Relaxed structures: FeCo3S8

In FeCo3S8, every Co atom was replaced by Mg or Ni. Each began in the structure of FeCo3S8, and the atoms and the lattice relaxed within its symmetry.

FeCo3S8 (R-3), spin-polarized, relaxed in PBEsol (VASP):
{"group": "R-3", "cell": {"a": 7.606, "c": 9.32}, "sites": [["Co", "9e", 0, 0.5, 0], ["Fe", "3a", 0, 0, 0], ["S", "6c", 0, 0, 0.3837], ["S", "18f", 0.0098, 0.2519, 0.8736]]}
